Relaxed structures: Ge3Si3N8

Biaxial strain was applied to Ge3Si3N8 in the (001) plane. Positive strain is tensile. The atoms and the rest of the lattice relaxed, so that the only stress is the imposed one.

Ge3Si3N8 (Imm2), -2% biaxial strain in the (001) plane, relaxed in PBE (VASP):
{"group": "Imm2", "cell": {"a": 5.566, "b": 5.589, "c": 8.177}, "sites": [["Ge", "2b", 0, 0.5, 0.2479], ["Ge", "4d", 0, 0.2504, 0.6246], ["N", "4c", 0.2386, 0, 0.6073], ["N", "4c", 0.2471, 0.5, 0.6378], ["N", "4d", 0, 0.2266, 0.3809], ["N", "4d", 0, 0.2645, 0.8734], ["Si", "2a", 0, 0, 0.0026], ["Si", "4c", 0.2499, 0, 0.3756]]}

Ge3Si3N8 (Imm2), -1% biaxial strain in the (001) plane, relaxed in PBE (VASP):
{"group": "Imm2", "cell": {"a": 5.622, "b": 5.646, "c": 8.114}, "sites": [["Ge", "2b", 0, 0.5, 0.2477], ["Ge", "4d", 0, 0.2502, 0.6248], ["N", "4c", 0.2373, 0, 0.6081], ["N", "4c", 0.2459, 0.5, 0.6372], ["N", "4d", 0, 0.2256, 0.3801], ["N", "4d", 0, 0.2654, 0.8742], ["Si", "2a", 0, 0, 0.0029], ["Si", "4c", 0.2496, 0, 0.3754]]}

Ge3Si3N8 (Imm2), +1% biaxial strain in the (001) plane, relaxed in PBE (VASP):
{"group": "Imm2", "cell": {"a": 5.736, "b": 5.76, "c": 7.99}, "sites": [["Ge", "2a", 0, 0, 0.7529], ["Ge", "4d", 0, 0.2502, 0.3748], ["N", "4c", 0.2349, 0.5, 0.3905], ["N", "4c", 0.2438, 0, 0.364], ["N", "4d", 0, 0.2331, 0.1244], ["N", "4d", 0, 0.2762, 0.6214], ["Si", "2b", 0, 0.5, 0.9966], ["Si", "4c", 0.2489, 0.5, 0.6251]]}

Ge3Si3N8 (Imm2), +2% biaxial strain in the (001) plane, relaxed in PBE (VASP):
{"group": "Imm2", "cell": {"a": 5.793, "b": 5.817, "c": 7.931}, "sites": [["Ge", "2b", 0, 0.5, 0.7532], ["Ge", "4d", 0, 0.2495, 0.3746], ["N", "4c", 0.2338, 0, 0.3899], ["N", "4c", 0.243, 0.5, 0.3647], ["N", "4d", 0, 0.2229, 0.6221], ["N", "4d", 0, 0.2676, 0.1237], ["Si", "2a", 0, 0, 0.9963], ["Si", "4c", 0.2486, 0, 0.6253]]}

Ge3Si3N8 (Imm2), +2% biaxial strain in the (001) plane, other dimensions held, relaxed in PBE (VASP):
{"group": "Imm2", "cell": {"a": 5.793, "b": 5.817, "c": 8.052}, "sites": [["Ge", "2a", 0, 0, 0.7532], ["Ge", "4d", 0, 0.2504, 0.3747], ["N", "4c", 0.2344, 0.5, 0.3908], ["N", "4c", 0.2436, 0, 0.3638], ["N", "4d", 0, 0.2328, 0.1247], ["N", "4d", 0, 0.2767, 0.6211], ["Si", "2b", 0, 0.5, 0.9963], ["Si", "4c", 0.2487, 0.5, 0.6251]]}
